Relaxed structures: ZrMnPt2

In ZrMnPt2, one Pt atom in 16 was replaced by Al or Ag. All runs used one cell of 32 atoms, in which the atoms and the lattice relaxed.

Al substituting for Pt in ZrMnPt2 (I4/mmm), 1 in 16, spin-polarized, relaxed in r2SCAN:
{"group": "I-4m2", "cell": {"a": 8.2, "c": 15.68}, "sites": [["Al", "2a", 0, 0, 0], ["Mn", "8i", 0, 0.2459, 0.8751], ["Mn", "8i", 0, 0.2467, 0.3758], ["Pt", "2b", 0, 0, 0.5], ["Pt", "2c", 0, 0.5, 0.25], ["Pt", "2d", 0, 0.5, 0.75], ["Pt", "4e", 0, 0, 0.2498], ["Pt", "4f", 0, 0.5, 0.5002], ["Pt", "8g", 0.2442, 0.2442, 0], ["Pt", "8h", 0.2489, 0.2511, 0.75], ["Zr", "8i", 0, 0.2506, 0.6242], ["Zr", "8i", 0, 0.2561, 0.1274]]}

Al substituting for Pt in ZrMnPt2 (I4/mmm), 1 in 16, spin-polarized, relaxed in PBEsol:
{"group": "I-4m2", "cell": {"a": 7.918, "c": 15.967}, "sites": [["Al", "2d", 0, 0.5, 0.75], ["Mn", "8i", 0, 0.2527, 0.1256], ["Mn", "8i", 0, 0.2535, 0.6242], ["Pt", "2a", 0, 0, 0], ["Pt", "2b", 0, 0, 0.5], ["Pt", "2c", 0, 0.5, 0.25], ["Pt", "4e", 0, 0, 0.25], ["Pt", "4f", 0, 0.5, 0.0001], ["Pt", "8g", 0.249, 0.249, 0.5], ["Pt", "8h", 0.2442, 0.2558, 0.75], ["Zr", "8i", 0, 0.2444, 0.8778], ["Zr", "8i", 0, 0.2496, 0.3745]]}

Ag substituting for Pt in ZrMnPt2 (I4/mmm), 1 in 16, spin-polarized, relaxed in r2SCAN:
{"group": "I-4m2", "cell": {"a": 8.241, "c": 15.591}, "sites": [["Ag", "2d", 0, 0.5, 0.75], ["Mn", "8i", 0, 0.2493, 0.6239], ["Mn", "8i", 0, 0.2519, 0.1248], ["Pt", "2a", 0, 0, 0], ["Pt", "2b", 0, 0, 0.5], ["Pt", "2c", 0, 0.5, 0.25], ["Pt", "4e", 0, 0, 0.2519], ["Pt", "4f", 0, 0.5, 0.5036], ["Pt", "8g", 0.2499, 0.2499, 0], ["Pt", "8h", 0.2496, 0.2504, 0.25], ["Zr", "8i", 0, 0.2438, 0.8755], ["Zr", "8i", 0, 0.252, 0.3754]]}

Ag substituting for Pt in ZrMnPt2 (I4/mmm), 1 in 16, spin-polarized, relaxed in PBEsol:
{"group": "I-4m2", "cell": {"a": 7.977, "c": 15.833}, "sites": [["Ag", "2d", 0, 0.5, 0.75], ["Mn", "8i", 0, 0.2485, 0.6235], ["Mn", "8i", 0, 0.251, 0.1248], ["Pt", "2a", 0, 0, 0], ["Pt", "2b", 0, 0, 0.5], ["Pt", "2c", 0, 0.5, 0.25], ["Pt", "4e", 0, 0, 0.2512], ["Pt", "4f", 0, 0.5, 0.5021], ["Pt", "8g", 0.25, 0.25, 0.5], ["Pt", "8h", 0.25, 0.25, 0.75], ["Zr", "8i", 0, 0.2447, 0.8758], ["Zr", "8i", 0, 0.2519, 0.3753]]}
